Relaxed structures: AgSbTe2

In AgSbTe2, one Ag atom in 7 was replaced by Mg or Pb. All runs used one cell of 28 atoms, in which the atoms and the lattice relaxed.

Mg substituting for Ag in AgSbTe2 (R-3m), 1 in 7, relaxed in r2SCAN (VASP):
{"group": "R-3", "cell": {"a": 11.515, "c": 20.893}, "sites": [["Ag", "18f", 0.044, 0.8076, 0.6666], ["Mg", "3a", 0, 0, 0], ["Sb", "3b", 0, 0, 0.5], ["Sb", "18f", 0.0573, 0.8197, 0.1652], ["Te", "6c", 0, 0, 0.2559], ["Te", "18f", 0.0423, 0.81, 0.921], ["Te", "18f", 0.0444, 0.8063, 0.4134]]}

Mg substituting for Ag in AgSbTe2 (R-3m), 1 in 7, relaxed in PBE (VASP):
{"group": "R-3", "cell": {"a": 11.575, "c": 20.918}, "sites": [["Ag", "18f", 0.0443, 0.2367, 0.1663], ["Mg", "3b", 0, 0, 0.5], ["Sb", "3a", 0, 0, 0], ["Sb", "18f", 0.0558, 0.2372, 0.6655], ["Te", "6c", 0, 0, 0.2437], ["Te", "18f", 0.0435, 0.2334, 0.421], ["Te", "18f", 0.0441, 0.2379, 0.9129]]}

Pb substituting for Ag in AgSbTe2 (R-3m), 1 in 7, relaxed in r2SCAN (VASP):
{"group": "R-3", "cell": {"a": 11.539, "c": 21.134}, "sites": [["Ag", "18f", 0.0433, 0.2359, 0.1665], ["Pb", "3b", 0, 0, 0.5], ["Sb", "3a", 0, 0, 0], ["Sb", "18f", 0.059, 0.2396, 0.6655], ["Te", "6c", 0, 0, 0.2461], ["Te", "18f", 0.0468, 0.2376, 0.9137], ["Te", "18f", 0.0501, 0.2504, 0.4184]]}

Pb substituting for Ag in AgSbTe2 (R-3m), 1 in 7, relaxed in PBE (VASP):
{"group": "R-3", "cell": {"a": 11.6, "c": 21.171}, "sites": [["Ag", "18f", 0.0431, 0.2356, 0.1662], ["Pb", "3b", 0, 0, 0.5], ["Sb", "3a", 0, 0, 0], ["Sb", "18f", 0.0587, 0.2392, 0.6651], ["Te", "6c", 0, 0, 0.246], ["Te", "18f", 0.0466, 0.2374, 0.9132], ["Te", "18f", 0.0515, 0.2517, 0.4185]]}
